Relaxed structures: Hf3SSe3Te2

In Hf3SSe3Te2, one S atom in 4 was replaced by Cl or Sb. All runs used one cell of 36 atoms, in which the atoms and the lattice relaxed.

Hf3SSe3Te2 (P3m1), relaxed in rVV10 (our DFT code):
{"group": "P3m1", "cell": {"a": 3.835, "c": 19.113}, "sites": [["Hf", "1b", "1/3", "2/3", 0.0071], ["Hf", "1b", "1/3", "2/3", 0.3244], ["Hf", "1b", "1/3", "2/3", 0.6728], ["S", "1a", 0, 0, 0.7436], ["Se", "1a", 0, 0, 0.0867], ["Se", "1c", "2/3", "1/3", 0.2447], ["Se", "1c", "2/3", "1/3", 0.5892], ["Te", "1a", 0, 0, 0.4235], ["Te", "1c", "2/3", "1/3", 0.908]]}

Hf3SSe3Te2 (P3m1), relaxed in HSE06+D3(BJ) (our DFT code):
{"group": "P3m1", "cell": {"a": 3.741, "c": 18.385}, "sites": [["Hf", "1b", "1/3", "2/3", 0.0067], ["Hf", "1b", "1/3", "2/3", 0.3253], ["Hf", "1b", "1/3", "2/3", 0.6721], ["S", "1a", 0, 0, 0.7459], ["Se", "1a", 0, 0, 0.089], ["Se", "1c", "2/3", "1/3", 0.2429], ["Se", "1c", "2/3", "1/3", 0.5864], ["Te", "1a", 0, 0, 0.4264], ["Te", "1c", "2/3", "1/3", 0.9055]]}

Hf3SSe3Te2 (P3m1), relaxed in optB88-vdW (CP2K):
{"group": "P3m1", "cell": {"a": 3.818, "c": 19.255}, "sites": [["Hf", "1c", "2/3", "1/3", 0.0064], ["Hf", "1c", "2/3", "1/3", 0.3239], ["Hf", "1c", "2/3", "1/3", 0.6736], ["S", "1a", 0, 0, 0.7438], ["Se", "1a", 0, 0, 0.085], ["Se", "1b", "1/3", "2/3", 0.2455], ["Se", "1b", "1/3", "2/3", 0.5915], ["Te", "1a", 0, 0, 0.4214], ["Te", "1b", "1/3", "2/3", 0.9091]]}

Cl substituting for S in Hf3SSe3Te2 (P3m1), 1 in 4, relaxed in r2SCAN+D3(BJ) (our DFT code):
{"group": "P3m1", "cell": {"a": 7.585, "c": 19.184}, "sites": [["Cl", "1a", 0, 0, 0.254], ["Hf", "1c", "2/3", "1/3", 0.3288], ["Hf", "1c", "2/3", "1/3", 0.6759], ["Hf", "1c", "2/3", "1/3", 0.9921], ["Hf", "3d", 0.1666, 0.3332, 0.6757], ["Hf", "3d", 0.1668, 0.3336, 0.992], ["Hf", "3d", 0.1741, 0.3483, 0.3302], ["S", "3d", 0.0019, 0.5009, 0.258], ["Se", "1a", 0, 0, 0.9142], ["Se", "1b", "1/3", "2/3", 0.4144], ["Se", "1b", "1/3", "2/3", 0.7535], ["Se", "3d", 0.3294, 0.1647, 0.4082], ["Se", "3d", 0.3333, 0.1666, 0.7536], ["Se", "3d", 0.5001, 0.0002, 0.9142], ["Te", "1a", 0, 0, 0.5788], ["Te", "1b", "1/3", "2/3", 0.089], ["Te", "3d", 0.3335, 0.1667, 0.0889], ["Te", "3d", 0.5002, 0.0004, 0.5789]]}

Cl substituting for S in Hf3SSe3Te2 (P3m1), 1 in 4, relaxed in rVV10 (our DFT code):
{"group": "P3m1", "cell": {"a": 7.669, "c": 19.157}, "sites": [["Cl", "1a", 0, 0, 0.2523], ["Hf", "1c", "2/3", "1/3", 0.3282], ["Hf", "1c", "2/3", "1/3", 0.6759], ["Hf", "1c", "2/3", "1/3", 0.9924], ["Hf", "3d", 0.1666, 0.3332, 0.6756], ["Hf", "3d", 0.1668, 0.3336, 0.9923], ["Hf", "3d", 0.1743, 0.3486, 0.3297], ["S", "3d", 0.0018, 0.5009, 0.2565], ["Se", "1a", 0, 0, 0.9129], ["Se", "1b", "1/3", "2/3", 0.4158], ["Se", "1b", "1/3", "2/3", 0.7551], ["Se", "3d", 0.3293, 0.1647, 0.4096], ["Se", "3d", 0.3332, 0.1666, 0.7552], ["Se", "3d", 0.5001, 0.0002, 0.9129], ["Te", "1a", 0, 0, 0.5767], ["Te", "1b", "1/3", "2/3", 0.0912], ["Te", "3d", 0.3335, 0.1668, 0.0912], ["Te", "3d", 0.5003, 0.0005, 0.5768]]}

Cl substituting for S in Hf3SSe3Te2 (P3m1), 1 in 4, relaxed in HSE06+D3(BJ) (our DFT code):
{"group": "P3m1", "cell": {"a": 7.474, "c": 18.437}, "sites": [["Cl", "1a", 0, 0, 0.2512], ["Hf", "1c", "2/3", "1/3", 0.329], ["Hf", "1c", "2/3", "1/3", 0.6751], ["Hf", "1c", "2/3", "1/3", 0.9925], ["Hf", "3d", 0.1666, 0.3332, 0.6747], ["Hf", "3d", 0.1668, 0.3336, 0.9924], ["Hf", "3d", 0.1736, 0.3471, 0.3306], ["S", "3d", 0.0015, 0.5007, 0.2545], ["Se", "1a", 0, 0, 0.9103], ["Se", "1b", "1/3", "2/3", 0.4188], ["Se", "1b", "1/3", "2/3", 0.7569], ["Se", "3d", 0.3297, 0.1648, 0.4129], ["Se", "3d", 0.3332, 0.1666, 0.757], ["Se", "3d", 0.5001, 0.0002, 0.9103], ["Te", "1a", 0, 0, 0.5738], ["Te", "1b", "1/3", "2/3", 0.0935], ["Te", "3d", 0.3337, 0.1668, 0.0934], ["Te", "3d", 0.5003, 0.0007, 0.5739]]}

Cl substituting for S in Hf3SSe3Te2 (P3m1), 1 in 4, relaxed in optB88-vdW (CP2K):
{"group": "P3m1", "cell": {"a": 7.635, "c": 19.285}, "sites": [["Cl", "1a", 0, 0, 0.252], ["Hf", "1c", "2/3", "1/3", 0.3268], ["Hf", "1c", "2/3", "1/3", 0.6763], ["Hf", "1c", "2/3", "1/3", 0.9933], ["Hf", "3d", 0.1666, 0.3333, 0.676], ["Hf", "3d", 0.1668, 0.3335, 0.9933], ["Hf", "3d", 0.1743, 0.3486, 0.3286], ["S", "3d", 0.002, 0.501, 0.2561], ["Se", "1a", 0, 0, 0.9149], ["Se", "1b", "1/3", "2/3", 0.4134], ["Se", "1b", "1/3", "2/3", 0.7544], ["Se", "3d", 0.3297, 0.1649, 0.4071], ["Se", "3d", 0.3333, 0.1666, 0.7545], ["Se", "3d", 0.5, 0, 0.9148], ["Te", "1a", 0, 0, 0.5787], ["Te", "1b", "1/3", "2/3", 0.0906], ["Te", "3d", 0.3337, 0.1669, 0.0905], ["Te", "3d", 0.5002, 0.0004, 0.5788]]}

Sb substituting for S in Hf3SSe3Te2 (P3m1), 1 in 4, relaxed in r2SCAN+D3(BJ) (our DFT code):
{"group": "P3m1", "cell": {"a": 7.615, "c": 19.049}, "sites": [["Hf", "1c", "2/3", "1/3", 0.3293], ["Hf", "1c", "2/3", "1/3", 0.6751], ["Hf", "1c", "2/3", "1/3", 0.9913], ["Hf", "3d", 0.1665, 0.3329, 0.993], ["Hf", "3d", 0.1666, 0.3333, 0.675], ["Hf", "3d", 0.1693, 0.3386, 0.3309], ["S", "3d", 0.5009, 0.0018, 0.2602], ["Sb", "1a", 0, 0, 0.2359], ["Se", "1a", 0, 0, 0.9149], ["Se", "1b", "1/3", "2/3", 0.4135], ["Se", "1b", "1/3", "2/3", 0.7532], ["Se", "3d", 0.001, 0.5005, 0.9144], ["Se", "3d", 0.332, 0.166, 0.4116], ["Se", "3d", 0.3334, 0.1667, 0.7532], ["Te", "1a", 0, 0, 0.5779], ["Te", "1b", "1/3", "2/3", 0.0905], ["Te", "3d", 0.3342, 0.1671, 0.09], ["Te", "3d", 0.5001, 0.0001, 0.5778]]}

Sb substituting for S in Hf3SSe3Te2 (P3m1), 1 in 4, relaxed in rVV10 (our DFT code):
{"group": "P3m1", "cell": {"a": 7.696, "c": 19.112}, "sites": [["Hf", "1c", "2/3", "1/3", 0.3294], ["Hf", "1c", "2/3", "1/3", 0.6752], ["Hf", "1c", "2/3", "1/3", 0.9896], ["Hf", "3d", 0.1664, 0.3327, 0.9922], ["Hf", "3d", 0.1666, 0.3332, 0.6752], ["Hf", "3d", 0.1693, 0.3386, 0.3316], ["S", "3d", 0.5008, 0.0016, 0.2601], ["Sb", "1a", 0, 0, 0.2354], ["Se", "1a", 0, 0, 0.9129], ["Se", "1b", "1/3", "2/3", 0.4157], ["Se", "1b", "1/3", "2/3", 0.7547], ["Se", "3d", 0.0016, 0.5008, 0.912], ["Se", "3d", 0.3324, 0.1662, 0.4138], ["Se", "3d", 0.3334, 0.1667, 0.7547], ["Te", "1a", 0, 0, 0.5764], ["Te", "1b", "1/3", "2/3", 0.0915], ["Te", "3d", 0.3353, 0.1677, 0.0905], ["Te", "3d", 0.5001, 0.0002, 0.5764]]}

Sb substituting for S in Hf3SSe3Te2 (P3m1), 1 in 4, relaxed in HSE06+D3(BJ) (our DFT code):
{"group": "P3m1", "cell": {"a": 7.494, "c": 18.342}, "sites": [["Hf", "1c", "2/3", "1/3", 0.3291], ["Hf", "1c", "2/3", "1/3", 0.6744], ["Hf", "1c", "2/3", "1/3", 0.9907], ["Hf", "3d", 0.1664, 0.3327, 0.9935], ["Hf", "3d", 0.1666, 0.3333, 0.6743], ["Hf", "3d", 0.1691, 0.3382, 0.3315], ["S", "3d", 0.5005, 0.001, 0.2565], ["Sb", "1a", 0, 0, 0.233], ["Se", "1a", 0, 0, 0.911], ["Se", "1b", "1/3", "2/3", 0.418], ["Se", "1b", "1/3", "2/3", 0.7569], ["Se", "3d", 0.0016, 0.5008, 0.9103], ["Se", "3d", 0.3333, 0.1667, 0.4161], ["Se", "3d", 0.3334, 0.1667, 0.7568], ["Te", "1a", 0, 0, 0.5731], ["Te", "1b", "1/3", "2/3", 0.0952], ["Te", "3d", 0.3351, 0.1675, 0.0944], ["Te", "3d", 0.5001, 0.0002, 0.5729]]}

Sb substituting for S in Hf3SSe3Te2 (P3m1), 1 in 4, relaxed in optB88-vdW (CP2K):
{"group": "P3m1", "cell": {"a": 7.668, "c": 19.284}, "sites": [["Hf", "1c", "2/3", "1/3", 0.3292], ["Hf", "1c", "2/3", "1/3", 0.6751], ["Hf", "1c", "2/3", "1/3", 0.9899], ["Hf", "3d", 0.1665, 0.333, 0.993], ["Hf", "3d", 0.1666, 0.3333, 0.675], ["Hf", "3d", 0.1692, 0.3383, 0.3312], ["S", "3d", 0.5008, 0.0016, 0.2607], ["Sb", "1a", 0, 0, 0.2368], ["Se", "1a", 0, 0, 0.9148], ["Se", "1b", "1/3", "2/3", 0.4137], ["Se", "1b", "1/3", "2/3", 0.7532], ["Se", "3d", 0.0019, 0.501, 0.9139], ["Se", "3d", 0.3329, 0.1664, 0.4119], ["Se", "3d", 0.3334, 0.1667, 0.7533], ["Te", "1a", 0, 0, 0.5781], ["Te", "1b", "1/3", "2/3", 0.0905], ["Te", "3d", 0.3358, 0.1679, 0.0891], ["Te", "3d", 0.5001, 0.0002, 0.5781]]}
